Crystal record: RhPt2Sn4 (R-3m)

The starting structure is a calculated one from the Alexandria database (agm002235987).

How was it computed?
Our DFT code relaxed the cell in r2SCAN, with our DFT code's soft PAW datasets, plane waves to 500 eV, Gaussian smearing of 0.1 eV. A copy was also relaxed with PBEsol (our DFT code) and the machine-learned potential PET-OMAD-S.

Computing times, on virtual CPUs of a shared AMD EPYC server
Method | k-points | One run
r2SCAN (our DFT code) | 10×10×10 | 1.7 min on 1 CPU
r2SCAN (VASP) | 10×10×10 | not given
PBEsol (our DFT code) | 10×10×10 | 60 s on 1 CPU
mBEEF (VASP) | 10×10×10 | not given
r2SCAN+SOC (our DFT code) | 10×10×10 | 1.8 min on 4 CPUs
HSE06 (our DFT code) | 10×10×10 | 61 s on 16 CPUs
PET-OMAD-S | n/a | under 1 s on 1 CPU
One run is the wall time to compute the 7-atom cell from scratch, at fixed geometry with those k-points, plus any analysis of its bands, orbitals and charges, which differs between methods.

The density of states is a broadened average over interpolated bands, and can be 20% or more from the value at the Fermi level itself.

Where are the atoms?
The crystal is trigonal (R-3m). Its primitive cell in extended XYZ format, in Å:
7
Lattice="2.1152 3.6636 0 -2.1152 3.6636 0 0 -2.4424 9.4389" pbc="T T T"
Rh 0 0 0
Sn 0 0 5.659
Sn 0 4.885 3.78
Sn 0 2.442 1.239
Sn 0 2.442 8.2
Pt 0 0 2.755
Pt 0 4.885 6.684

What does the calculation predict?
Formation energy (eV/atom): r2SCAN gives −0.490, PBEsol gives −0.503, PET-OMAD-S gives −0.495
Volume per atom (Å³): r2SCAN gives 20.90, PBEsol gives 20.62, PET-OMAD-S gives 20.56
Bulk modulus (GPa): PBEsol gives 128, PET-OMAD-S gives 120
Density of states at E_F (states/eV per atom): r2SCAN gives 0.33, PBEsol gives 0.35
Shear modulus (GPa): PBEsol gives 42, PET-OMAD-S gives 37
Debye temperature from elasticity (K): PBEsol gives 237, PET-OMAD-S gives 222
Highest phonon at Γ (cm⁻¹): PBEsol gives 201, PET-OMAD-S gives 202

It has no band gap in r2SCAN. It has none in HSE06 either.

What is known of its stability?
At 0 K, PBEsol finds no imaginary vibration at the zone centre.